Sr2NiAu (P63/mmc)

This crystal was modelled from Sr2NiCu (P63/mmc) by replacing Cu by Au.

How was it computed?
We optimised the atoms and lattice with plane-wave r2SCAN in our DFT code, keeping the symmetry. For comparison we relaxed it with the hybrid HSE06 (our DFT code), PBEsol (our DFT code) and the machine-learned potential MACE-MPA-0.

Computing times, on virtual CPUs of a shared Intel Xeon server
Method | k-points | One run
r2SCAN (our DFT code) | 11×11×3 | 1.9 min on 1 CPU
PBEsol (our DFT code) | 11×11×3 | 96 s on 1 CPU
r2SCAN+rVV10 (our DFT code) | 11×11×3 | 76 s on 1 CPU
HSE06 (our DFT code) | 9×9×3 | 68 s on 8 CPUs
MACE-MPA-0 | n/a | under 1 s on 1 CPU
One run is the wall time to compute the 8-atom cell from scratch, at fixed geometry with those k-points, plus any analysis of its bands, orbitals and charges, which differs between methods.

The properties listed below are for a state with no moment on Ni. HSE06 tends to make a metal's bands too wide and its moments too large, so a GGA is often nearer to measurement. The density of states is a broadened average over interpolated bands, and can be 20% or more from the value at the Fermi level itself.

Where are the atoms?
The crystal is hexagonal, P63/mmc (No. 194), with a = 4.378 Å, c = 15.629 Å. Its sites are Ni 2b (0, 0, 1/4); Au 2c (1/3, 2/3, 1/4); Sr 4f (2/3, 1/3, 0.1236).

What does the calculation predict?
Property | r2SCAN | HSE06 | PBEsol | MACE-MPA-0
Formation energy (eV/atom) | −0.348 | −0.299 | −0.318 | −0.366
Volume per atom (Å³) | 32.43 | 32.97 | 31.25 | 32.63
Bulk modulus (GPa) | 28 | n/a | 28 | 26
Density of states at E_F (states/eV per atom) | 0.73 | 0.60 | 0.75 | n/a
Shear modulus (GPa) | 10 | n/a | 10 | 11
Debye temperature from elasticity (K) | 144 | n/a | 143 | 151
Highest phonon at Γ (cm⁻¹) | n/a | n/a | 197 | 164

It has no band gap in r2SCAN. It has none in HSE06 either. VdW-DF2 in the program VASP disagrees on the formation energy, giving −0.520 eV/atom.

What is known of its stability?
At 0 K, PBEsol finds no imaginary vibration at the zone centre.